Computed properties of BaSrMg2O8 (C2)

BaSrMg2O8 was modelled from SrCaO4 (C2) by replacing Ca by Mg, then making a 1 + 1 superlattice of Sr and Ba (001) planes (on the ordered crystal's own axes).

Method
We optimised the atoms and lattice with plane-wave HSE06 in VASP, keeping the symmetry. For comparison we relaxed it with r2SCAN (VASP) and the machine-learned potential MACE-MPA-0.

Computing times, on virtual CPUs of a shared Intel Xeon server
Method | k-points | One run
HSE06 (VASP) | 6×6×2 | not given
r2SCAN (VASP) | 8×8×2 | not given
rSCAN (Quantum ESPRESSO) | 8×8×2 | 3.6 min on 12 CPUs
TASK (VASP) | 8×8×2 | not given
DD-r2SCANH (VASP) | 5×5×1 | not given
MACE-MPA-0 | n/a | under 1 s on 1 CPU
One run is the wall time to compute the 12-atom cell from scratch, at fixed geometry with those k-points, plus any analysis of its bands, orbitals and charges, which differs between methods. One run of DD-r2SCANH (VASP) leaves out the run for its permittivity. Semilocal runs correct the energies, forces and stresses of HSE06 (VASP) for a coarse k-mesh, and a single run's time leaves them out.

The HSE06 k-mesh is coarse, which can put its gap about 0.05 eV off.

Structure
The crystal is monoclinic (C2). Its primitive cell in fractional coordinates:
a, b, c = 3.884, 3.806, 12.171 Å; α, β, γ = 87.89°, 90°, 120.68°
O 0.1437 0.3305 0.6071
O 0.635 0.3149 0.1244
O 0.3201 0.6851 0.8756
O 0.8132 0.6695 0.3929
O 0.3195 0.1409 0.6775
O 0.812 0.1252 0.1934
O 0.6868 0.8748 0.8066
O 0.1786 0.8591 0.3225
Mg 0.9159 0.508 0.7418
Mg 0.4079 0.492 0.2582
Ba 0.9824 0 0
Sr 0.5007 0 0.5

Properties
Property | HSE06 | r2SCAN | MACE-MPA-0
Band gap (eV) | 4.13 | 2.88 | n/a
Formation energy (eV/atom) | −1.679 | −1.831 | −1.764
Volume per atom (Å³) | 12.88 | 12.86 | 13.43
Bulk modulus (GPa) | n/a | n/a | 85
Harmonic-mean electron mass (m_e) | 1.259 | 1.535 | n/a

In HSE06 the gap is indirect; the valence edge is mainly O p; the conduction edge is mainly Ba d and O p. The hybrid DD-r2SCANH in the program VASP disagrees on the band gap, giving 5.46 eV.

Stability
At 0 K, MACE-MPA-0 finds no imaginary vibration in a supercell of 48 atoms.